Relaxed structures: AuAlCl4

Hydrostatic pressure was applied to AuAlCl4. The atoms and the lattice relaxed at each pressure.

AuAlCl4 (C2/m), at 1 GPa, relaxed in PBE+D3(BJ) (VASP):
{"group": "C2/m", "cell": {"a": 11.316, "b": 3.424, "c": 6.94, "beta": 103.15}, "sites": [["Al", "2a", 0, 0, 0], ["Au", "2d", 0, 0.5, 0.5], ["Cl", "4i", 0.1213, 0, 0.3156], ["Cl", "4i", 0.1222, 0.5, 0.9162]]}

AuAlCl4 (C2/m), at 2 GPa, relaxed in PBE+D3(BJ) (VASP):
{"group": "C2/m", "cell": {"a": 11.129, "b": 3.401, "c": 6.862, "beta": 103.91}, "sites": [["Al", "2a", 0, 0, 0], ["Au", "2d", 0, 0.5, 0.5], ["Cl", "4i", 0.1228, 0.5, 0.9123], ["Cl", "4i", 0.1272, 0, 0.3174]]}

AuAlCl4 (C2/m), at 3 GPa, relaxed in PBE+D3(BJ) (VASP):
{"group": "C2/m", "cell": {"a": 11.001, "b": 3.379, "c": 6.801, "beta": 104.52}, "sites": [["Al", "2a", 0, 0, 0], ["Au", "2d", 0, 0.5, 0.5], ["Cl", "4i", 0.123, 0.5, 0.9087], ["Cl", "4i", 0.1319, 0, 0.3181]]}

AuAlCl4 (C2/m), at 4 GPa, relaxed in PBE+D3(BJ) (VASP):
{"group": "C2/m", "cell": {"a": 10.912, "b": 3.36, "c": 6.746, "beta": 105.13}, "sites": [["Al", "2a", 0, 0, 0], ["Au", "2d", 0, 0.5, 0.5], ["Cl", "4i", 0.1228, 0.5, 0.9049], ["Cl", "4i", 0.136, 0, 0.3181]]}
